Relaxed structures: SrHfN2

In SrHfN2, every Hf atom was replaced by C or Zr. Each began in the structure of SrHfN2, and the atoms and the lattice relaxed within its symmetry.

SrCN2 (R-3m), unstable to distortion according to a learned potential, relaxed in PBEsol (VASP):
{"group": "R-3m", "cell": {"a": 2.971, "c": 15.983}, "sites": [["C", "3b", 0, 0, 0.5], ["N", "6c", 0, 0, 0.2214], ["Sr", "3a", 0, 0, 0]]}
